Relaxed structures: Fe5Co3B4

In Fe5Co3B4, one Fe atom in 15 (site 4 of 5) was replaced by Mn, Ni or Zn. All runs used one cell of 36 atoms, in which the atoms and the lattice relaxed.

Mn substituting for Fe (site 4 of 5) in Fe5Co3B4 (Cm), 1 in 15, spin-polarized, relaxed in r2SCAN:
36
Lattice="-7.146 0 0.0004 -0.0004 0 7.1675 3.573 6.2949 -0.0002" pbc="T T T"
B 0.008 1.004 0.004
B -3.569 3.112 0.004
B 0.004 3.183 0.004
B -3.565 5.291 0.004
Fe -1.802 0 0.637
Fe -5.373 2.099 0.633
Fe -1.8 4.195 0.633
Co -6.571 0 1.801
Fe -4.202 0 1.783
Co -3.003 2.098 1.794
Fe -0.626 2.097 1.782
Fe -4.199 4.198 1.782
Co 0.57 4.197 1.794
Co -1.819 0 3.001
Co -5.391 2.099 3.006
Co -1.818 4.196 3.006
B 0.002 1.004 3.584
B -3.567 1.101 3.581
B -3.569 3.111 3.58
B 0.004 3.184 3.58
B 0.006 5.194 3.58
B -3.571 5.291 3.584
Co -5.32 0 4.153
Co -1.759 2.098 4.158
Co 1.814 4.197 4.158
Mn -2.951 0 5.368
Fe -0.555 0 5.385
Fe -4.178 2.119 5.381
Fe 0.61 2.098 5.381
Fe -2.963 4.197 5.381
Fe -0.605 4.176 5.381
Fe -5.337 0 6.542
Fe -1.763 2.096 6.542
Fe 1.81 4.199 6.542
B -3.568 1.087 7.162
B 0.005 5.208 7.162

Mn substituting for Fe (site 4 of 5) in Fe5Co3B4 (Cm), 1 in 15, spin-polarized, relaxed in PBEsol:
36
Lattice="-6.9933 0 -0.0139 0.0139 0 7.0727 3.4966 6.2072 0.0069" pbc="T T T"
B -3.493 1.052 -0.003
B -3.493 3.081 -0.006
B 0.004 3.126 0.001
B 0.004 5.155 0.004
Fe -1.76 0 0.612
Fe -5.257 2.068 0.602
Fe -1.761 4.139 0.609
Co -6.408 0 1.757
Fe -4.101 0 1.754
Co -2.909 2.069 1.763
Fe -0.599 2.069 1.759
Fe -4.095 4.138 1.752
Co 0.588 4.138 1.77
Co -1.762 0 2.928
Co -5.26 2.067 2.923
Co -1.763 4.14 2.93
B 0.009 1.006 3.538
B -3.486 1.056 3.526
B -3.486 3.079 3.529
B 0.011 3.128 3.536
B -3.488 5.201 3.531
B 0.011 5.151 3.533
Co -5.22 0 4.122
Co -1.719 2.071 4.129
Co 1.777 4.136 4.136
Mn -2.875 0 5.301
Fe -0.604 0 5.313
Fe -4.068 2.059 5.307
Fe 0.605 2.065 5.309
Fe -2.891 4.142 5.302
Fe -0.571 4.148 5.314
Fe -5.218 0 6.45
Fe -1.722 2.071 6.456
Fe 1.775 4.136 6.462
B 0.016 1.006 7.072
B -3.481 5.201 7.065

Ni substituting for Fe (site 4 of 5) in Fe5Co3B4 (Cm), 1 in 15, spin-polarized, relaxed in r2SCAN:
36
Lattice="-7.1315 0 0.0009 -0.001 0 7.1634 3.5658 6.2712 -0.0005" pbc="T T T"
B 0.007 1.022 0.01
B -3.56 3.105 0.009
B 0.006 3.166 0.008
B -3.559 5.249 0.01
Fe -1.788 0 0.634
Fe -5.359 2.09 0.632
Fe -1.793 4.181 0.632
Co -6.551 0 1.8
Fe -4.182 0 1.779
Co -2.996 2.094 1.794
Fe -0.631 2.086 1.781
Fe -4.197 4.185 1.782
Co 0.57 4.177 1.794
Co -1.797 0 2.99
Co -5.367 2.091 3
Co -1.801 4.18 3
B 0.012 1.016 3.577
B -3.556 1.067 3.589
B -3.558 3.106 3.571
B 0.008 3.166 3.571
B 0.01 5.204 3.589
B -3.554 5.255 3.578
Co -5.304 0 4.17
Co -1.77 2.081 4.161
Co 1.796 4.19 4.161
Ni -2.983 0 5.364
Fe -0.606 0 5.383
Fe -4.164 2.11 5.374
Fe 0.605 2.087 5.375
Fe -2.961 4.184 5.375
Fe -0.598 4.161 5.374
Fe -5.34 0 6.538
Fe -1.762 2.085 6.537
Fe 1.803 4.186 6.537
B -3.555 1.077 7.157
B 0.011 5.194 7.156

Ni substituting for Fe (site 4 of 5) in Fe5Co3B4 (Cm), 1 in 15, spin-polarized, relaxed in PBEsol:
36
Lattice="-7.009 0 -0.0039 0.0038 0 7.0514 3.5045 6.2265 0.0019" pbc="T T T"
B 0.009 1.031 0.007
B -3.501 3.103 -0.001
B 0.004 3.123 0.001
B -3.495 5.196 0.005
Fe -1.758 0 0.608
Fe -5.262 2.078 0.606
Fe -1.757 4.148 0.608
Fe -4.107 0 1.746
Co -6.423 0 1.763
Co -2.92 2.077 1.767
Fe -0.604 2.078 1.753
Fe -4.108 4.149 1.752
Co 0.585 4.15 1.769
Co -1.763 0 2.918
Co -5.27 2.078 2.926
Co -1.766 4.149 2.928
B 0.005 1.02 3.522
B -3.497 1.053 3.528
B -3.5 3.095 3.522
B 0.004 3.131 3.524
B -3.499 5.207 3.52
B 0.008 5.174 3.53
Co -5.241 0 4.115
Co -1.742 2.077 4.116
Co 1.762 4.149 4.118
Ni -2.907 0 5.281
Fe -0.569 0 5.306
Fe -4.104 2.083 5.298
Fe 0.597 2.075 5.287
Fe -0.599 4.144 5.3
Fe -2.908 4.152 5.285
Fe -5.25 0 6.442
Fe -1.739 2.074 6.445
Fe 1.766 4.152 6.447
B -3.495 1.057 7.046
B 0.01 5.169 7.048

Zn substituting for Fe (site 4 of 5) in Fe5Co3B4 (Cm), 1 in 15, spin-polarized, relaxed in r2SCAN:
36
Lattice="-7.1203 0 0.0033 -0.0034 0 7.1907 3.5601 6.3062 -0.0016" pbc="T T T"
B 0.02 0.998 0.017
B -3.565 3.11 0.004
B -0.005 3.196 0.002
B -3.54 5.308 0.019
B -3.576 1.194 0.06
B -0.016 5.112 0.058
Fe -1.807 0 0.643
Fe -5.375 2.115 0.642
Fe -1.815 4.191 0.641
Co -6.539 0 1.82
Fe -4.171 0 1.779
Co -2.988 2.133 1.81
Fe -0.633 2.091 1.781
Fe -4.193 4.215 1.782
Co 0.572 4.174 1.808
Co -1.825 0 2.986
Co -5.38 2.103 3.012
Co -1.82 4.204 3.011
B -3.572 1.165 3.534
B -0.012 5.141 3.533
B 0.002 0.998 3.592
B -3.562 3.121 3.589
B -0.002 3.185 3.587
B -3.559 5.308 3.594
Co -5.256 0 4.172
Co -1.768 2.097 4.17
Co 1.792 4.209 4.168
Zn -2.905 0 5.38
Fe -0.519 0 5.413
Fe -4.163 2.107 5.396
Fe 0.604 2.106 5.395
Fe -2.956 4.2 5.396
Fe -0.603 4.199 5.395
Fe -5.289 0 6.577
Fe -1.759 2.084 6.566
Fe 1.802 4.222 6.565

Zn substituting for Fe (site 4 of 5) in Fe5Co3B4 (Cm), 1 in 15, spin-polarized, relaxed in PBEsol:
36
Lattice="-6.9981 0 -0.0066 0.0066 0 7.0913 3.499 6.2436 0.0033" pbc="T T T"
B 0.004 1.008 0.001
B -3.495 5.236 -0.002
B -3.51 1.139 0.052
B -0.011 5.105 0.055
Fe -1.773 0 0.622
Fe -5.277 2.088 0.609
Fe -1.778 4.156 0.613
Co -6.413 0 1.772
Fe -4.093 0 1.753
Co -2.913 2.102 1.775
Fe -0.602 2.076 1.763
Co 0.586 4.142 1.779
Fe -4.101 4.168 1.76
Co -1.789 0 2.931
Co -5.286 2.083 2.936
Co -1.787 4.16 2.939
B -0.002 1.002 3.548
B -3.514 1.137 3.483
B -3.5 3.094 3.549
B -0.015 5.107 3.486
B -3.501 5.241 3.545
B -0.001 3.15 3.552
Co -5.188 0 4.122
Co -1.728 2.085 4.132
Co 1.771 4.159 4.136
Zn -2.831 0 5.304
Fe -0.48 0 5.331
Fe -4.093 2.086 5.33
Fe 0.599 2.083 5.32
Fe -2.9 4.161 5.317
Fe -0.594 4.158 5.333
Fe -5.203 0 6.486
Fe -1.728 2.084 6.484
Fe 1.771 4.16 6.487
B -3.496 3.097 7.085
B 0.003 3.147 7.088
